Relaxed structures: CsRb3Cu2Sn2

Biaxial strain was applied to CsRb3Cu2Sn2 in the (010) plane. Positive strain is tensile. Indices refer to the conventional cell of the ordered crystal (Pm). The atoms and the rest of the lattice relaxed, so that the only stress is the imposed one.

CsRb3Cu2Sn2 (Pm), -0.5% biaxial strain in the (010) plane, relaxed in PBEsol (VASP):
{"group": "Pm", "cell": {"a": 6.176, "b": 6.739, "c": 7.927, "beta": 112.86}, "sites": [["Cs", "1a", 0.9069, 0, 0.9653], ["Cu", "2c", 0.323, 0.3098, 0.7986], ["Rb", "1a", 0.5788, 0, 0.3086], ["Rb", "1b", 0.1032, 0.5, 0.3564], ["Rb", "1b", 0.7635, 0.5, 0.6787], ["Sn", "1a", 0.2297, 0, 0.6112], ["Sn", "1b", 0.4702, 0.5, 0.0894]]}

CsRb3Cu2Sn2 (Pm), -0.5% biaxial strain in the (010) plane, relaxed in r2SCAN (VASP):
{"group": "Pm", "cell": {"a": 6.271, "b": 6.801, "c": 8.03, "beta": 112.97}, "sites": [["Cs", "1a", 0.0601, 0, 0.9694], ["Cu", "2c", 0.4746, 0.309, 0.7983], ["Rb", "1a", 0.7292, 0, 0.3071], ["Rb", "1b", 0.2544, 0.5, 0.357], ["Rb", "1b", 0.915, 0.5, 0.6787], ["Sn", "1a", 0.3819, 0, 0.6128], ["Sn", "1b", 0.6186, 0.5, 0.0851]]}

CsRb3Cu2Sn2 (Pm), +0.5% biaxial strain in the (010) plane, relaxed in PBEsol (VASP):
{"group": "Pm", "cell": {"a": 6.238, "b": 6.704, "c": 8.007, "beta": 112.86}, "sites": [["Cs", "1a", 0.9064, 0, 0.9645], ["Cu", "2c", 0.3231, 0.3103, 0.7989], ["Rb", "1a", 0.5793, 0, 0.3097], ["Rb", "1b", 0.1032, 0.5, 0.3563], ["Rb", "1b", 0.7635, 0.5, 0.6787], ["Sn", "1a", 0.2299, 0, 0.6116], ["Sn", "1b", 0.4698, 0.5, 0.0882]]}

CsRb3Cu2Sn2 (Pm), +0.5% biaxial strain in the (010) plane, relaxed in r2SCAN (VASP):
{"group": "Pm", "cell": {"a": 6.335, "b": 6.765, "c": 8.11, "beta": 112.97}, "sites": [["Cs", "1a", 0.0598, 0, 0.9686], ["Cu", "2c", 0.4746, 0.3097, 0.7982], ["Rb", "1a", 0.7298, 0, 0.3084], ["Rb", "1b", 0.2542, 0.5, 0.3569], ["Rb", "1b", 0.9152, 0.5, 0.6792], ["Sn", "1a", 0.382, 0, 0.6131], ["Sn", "1b", 0.6179, 0.5, 0.0839]]}

CsRb3Cu2Sn2 (Pm), +1% biaxial strain in the (010) plane, relaxed in PBEsol (VASP):
{"group": "Pm", "cell": {"a": 6.269, "b": 6.688, "c": 8.047, "beta": 112.86}, "sites": [["Cs", "1a", 0.9064, 0, 0.9642], ["Cu", "2c", 0.3231, 0.3105, 0.7989], ["Rb", "1a", 0.5796, 0, 0.3102], ["Rb", "1b", 0.1031, 0.5, 0.3563], ["Rb", "1b", 0.7635, 0.5, 0.6788], ["Sn", "1a", 0.23, 0, 0.6117], ["Sn", "1b", 0.4694, 0.5, 0.0876]]}

CsRb3Cu2Sn2 (Pm), +1% biaxial strain in the (010) plane, relaxed in r2SCAN (VASP):
{"group": "Pm", "cell": {"a": 6.366, "b": 6.747, "c": 8.151, "beta": 112.97}, "sites": [["Cs", "1a", 0.0596, 0, 0.9683], ["Cu", "2c", 0.4747, 0.31, 0.7982], ["Rb", "1a", 0.7301, 0, 0.309], ["Rb", "1b", 0.2542, 0.5, 0.3569], ["Rb", "1b", 0.9154, 0.5, 0.6794], ["Sn", "1a", 0.382, 0, 0.6133], ["Sn", "1b", 0.6175, 0.5, 0.0833]]}

CsRb3Cu2Sn2 (Pm), +1% biaxial strain in the (010) plane, other dimensions held, relaxed in PBEsol (VASP):
{"group": "Pm", "cell": {"a": 6.269, "b": 6.722, "c": 8.047, "beta": 112.86}, "sites": [["Cs", "1a", 0.9061, 0, 0.9636], ["Cu", "2c", 0.3228, 0.3108, 0.7983], ["Rb", "1a", 0.5796, 0, 0.31], ["Rb", "1b", 0.1032, 0.5, 0.3566], ["Rb", "1b", 0.7641, 0.5, 0.6801], ["Sn", "1a", 0.2308, 0, 0.6131], ["Sn", "1b", 0.4689, 0.5, 0.0867]]}

CsRb3Cu2Sn2 (Pm), +1% biaxial strain in the (010) plane, other dimensions held, relaxed in r2SCAN (VASP):
{"group": "Pm", "cell": {"a": 6.366, "b": 6.783, "c": 8.151, "beta": 112.97}, "sites": [["Cs", "1a", 0.0593, 0, 0.9673], ["Cu", "2c", 0.4746, 0.31, 0.7979], ["Rb", "1a", 0.7298, 0, 0.3084], ["Rb", "1b", 0.2542, 0.5, 0.3573], ["Rb", "1b", 0.916, 0.5, 0.6807], ["Sn", "1a", 0.3829, 0, 0.6146], ["Sn", "1b", 0.617, 0.5, 0.0825]]}
